Relaxed structures: Co3NiAl2

In Co3NiAl2, every Ni atom was replaced by Cu, Ru or Pt. Each began in the structure of Co3NiAl2, and the atoms and the lattice relaxed within its symmetry.

Co3NiAl2 (Cm), spin-polarized, relaxed in PBEsol:
{"group": "Cm", "cell": {"a": 10.383, "b": 2.627, "c": 5.047, "beta": 101.67}, "sites": [["Al", "2a", 0.1747, 0.5, 0.8535], ["Al", "2a", 0.4888, 0.5, 0.4734], ["Co", "2a", 0.1737, 0.5, 0.3527], ["Co", "2a", 0.33, 0, 0.1641], ["Co", "2a", 0.333, 0, 0.6685], ["Ni", "2a", 0.4999, 0.5, 0.9877]]}

Co3NiAl2 (Cm), spin-polarized, relaxed in HISS (doubtful):
{"group": "Cm", "cell": {"a": 10.745, "b": 2.735, "c": 5.262, "beta": 102.77}, "sites": [["Al", "2a", 0.1729, 0.5, 0.8497], ["Al", "2a", 0.491, 0.5, 0.4807], ["Co", "2a", 0.1627, 0.5, 0.3413], ["Co", "2a", 0.3332, 0, 0.1628], ["Co", "2a", 0.3354, 0, 0.6708], ["Ni", "2a", 0.0048, 0, 0.9947]]}

Co3NiAl2 (Cm), spin-polarized, relaxed in HSE06 (doubtful):
{"group": "Cm", "cell": {"a": 10.62, "b": 2.741, "c": 5.257, "beta": 102.8}, "sites": [["Al", "2a", 0.0089, 0, 0.5198], ["Al", "2a", 0.3275, 0, 0.152], ["Co", "2a", 0.1646, 0.5, 0.3292], ["Co", "2a", 0.1673, 0.5, 0.8364], ["Co", "2a", 0.3363, 0, 0.6576], ["Ni", "2a", 0.4954, 0.5, 0.005]]}

Co3CuAl2 (Cm), spin-polarized, relaxed in r2SCAN (doubtful):
{"group": "Cm", "cell": {"a": 8.868, "b": 2.941, "c": 5.726, "beta": 107.55}, "sites": [["Al", "2a", 0.0082, 0, 0.5185], ["Al", "2a", 0.3205, 0, 0.1475], ["Co", "2a", 0.1716, 0.5, 0.8282], ["Co", "2a", 0.1727, 0.5, 0.3436], ["Co", "2a", 0.3262, 0, 0.6618], ["Cu", "2a", 0.0009, 0, 0.0004]]}

Co3PtAl2 (Cm), spin-polarized, relaxed in r2SCAN (doubtful):
{"group": "Cm", "cell": {"a": 10.979, "b": 2.726, "c": 5.186, "beta": 101.55}, "sites": [["Al", "2a", 0.178, 0.5, 0.8474], ["Al", "2a", 0.4888, 0.5, 0.4791], ["Co", "2a", 0.1713, 0.5, 0.3551], ["Co", "2a", 0.3278, 0, 0.1704], ["Co", "2a", 0.3285, 0, 0.6618], ["Pt", "2a", 0.0056, 0, 0.9862]]}

Co3PtAl2 (Cm), spin-polarized, relaxed in HISS (doubtful):
{"group": "Cm", "cell": {"a": 10.927, "b": 2.807, "c": 5.351, "beta": 101.98}, "sites": [["Al", "2a", 0.1732, 0.5, 0.8431], ["Al", "2a", 0.4891, 0.5, 0.479], ["Co", "2a", 0.1647, 0.5, 0.3565], ["Co", "2a", 0.3296, 0, 0.1637], ["Co", "2a", 0.3336, 0, 0.6666], ["Pt", "2a", 0.0099, 0, 0.9911]]}

Co3PtAl2 (Cm), spin-polarized, relaxed in HSE06 (doubtful):
{"group": "Cm", "cell": {"a": 10.931, "b": 2.8, "c": 5.316, "beta": 101.81}, "sites": [["Al", "2a", 0.1748, 0.5, 0.843], ["Al", "2a", 0.4892, 0.5, 0.4798], ["Co", "2a", 0.1655, 0.5, 0.3567], ["Co", "2a", 0.3293, 0, 0.1656], ["Co", "2a", 0.3325, 0, 0.6644], ["Pt", "2a", 0.0088, 0, 0.9905]]}

Co3RuAl2 (Cm), held on the lattice of Co3NiAl2, spin-polarized, relaxed in PBEsol:
{"group": "Cm", "cell": {"a": 10.383, "b": 2.627, "c": 5.047, "beta": 101.67}, "sites": [["Al", "2a", 0.1832, 0.5, 0.8477], ["Al", "2a", 0.4915, 0.5, 0.4859], ["Co", "2a", 0.1675, 0.5, 0.3454], ["Co", "2a", 0.3294, 0, 0.172], ["Co", "2a", 0.3314, 0, 0.6567], ["Ru", "2a", 0.497, 0.5, 0.9923]]}

Co3RuAl2 (Cm), held on the lattice of Co3NiAl2, spin-polarized, relaxed in r2SCAN (doubtful):
{"group": "Cm", "cell": {"a": 10.555, "b": 2.669, "c": 5.123, "beta": 102.22}, "sites": [["Al", "2a", 0.1783, 0.5, 0.8438], ["Al", "2a", 0.4914, 0.5, 0.4867], ["Co", "2a", 0.1686, 0.5, 0.3473], ["Co", "2a", 0.3289, 0, 0.1695], ["Co", "2a", 0.3311, 0, 0.6607], ["Ru", "2a", 0.0017, 0, 0.992]]}
